Crystal record: Na2BeGeP2 (P3m1)

Na2BeGeP2 was modelled from Na2BeGeAs2 (P3m1) by replacing As by P.

How was it computed?
Structure relaxed by r2SCAN in the program VASP. Relaxed separately: the hybrid HSE06 (VASP) and PBEsol (GPAW).

Computing times, on virtual CPUs of a shared Intel Xeon server
Method | k-points | One run
r2SCAN (VASP) | 7×7×2 | not given
PBEsol (GPAW) | 7×7×2 | 20 s on 2 CPUs
SCAN (GPAW) | 7×7×2 | 74 s on 2 CPUs
HSE06 (VASP) | 5×5×2 | not given
r2SCAN0 (VASP) | 4×4×1 | not given
One run is the wall time to compute the 6-atom cell from scratch, at fixed geometry with those k-points, plus any analysis of its bands, orbitals and charges, which differs between methods. Semilocal runs correct the energies, forces and stresses of HSE06 (VASP) for a coarse k-mesh, and a single run's time leaves them out.

The formation energy's elemental references include orthorhombic P. Optical values are for the mean permittivity over polarisations, from direct transitions, broadened by 0.1 eV or more, and lack excitons, local fields and phonons. They have a k-mesh of their own (16×16×4), which can leave them a few per cent off. The onset of absorption is not the band gap. In tests on known crystals, it was typically 23% too low in PBEsol and 8% too low in r2SCAN. The HSE06 k-mesh is coarse, which can put its gap about 0.05 eV off.

Where are the atoms?
data_Na2BeGeP2
_symmetry_space_group_name_H-M 'P3m1'
_symmetry_Int_Tables_number 156
_cell_length_a 3.653
_cell_length_b 3.653
_cell_length_c 10.106
_cell_angle_alpha 90
_cell_angle_beta 90
_cell_angle_gamma 120
loop_
_atom_site_label
_atom_site_fract_x
_atom_site_fract_y
_atom_site_fract_z
Be1 0.3333 0.6667 0.2163
Na1 0 0 0.9976
Na2 0 0 0.4346
Ge1 0.6667 0.3333 0.6767
P1 0.3333 0.6667 0.7916
P2 0.6667 0.3333 0.2177

What does the calculation predict?
Property | Method and value
Band gap (eV) | r2SCAN gives 1.54, HSE06 gives 1.85, PBEsol gives 1.16
Formation energy (eV/atom) | r2SCAN gives −0.464, HSE06 gives −0.411, PBEsol gives −0.363
Volume per atom (Å³) | r2SCAN gives 19.47, HSE06 gives 19.58, PBEsol gives 19.43
Onset of strong absorption (10 per μm), in eV | r2SCAN gives 2.29, PBEsol gives 1.89

In r2SCAN the gap is indirect; the valence edge is mainly P p and Ge p. The hybrid r2SCAN0 in the program VASP disagrees on the onset of strong absorption (10 per μm), giving 3.43 eV. AK13 in the program VASP disagrees on the onset of strong absorption (10 per μm), giving 3.06 eV.

What is known of its stability?
At 0 K, PBEsol finds no imaginary vibration at the zone centre.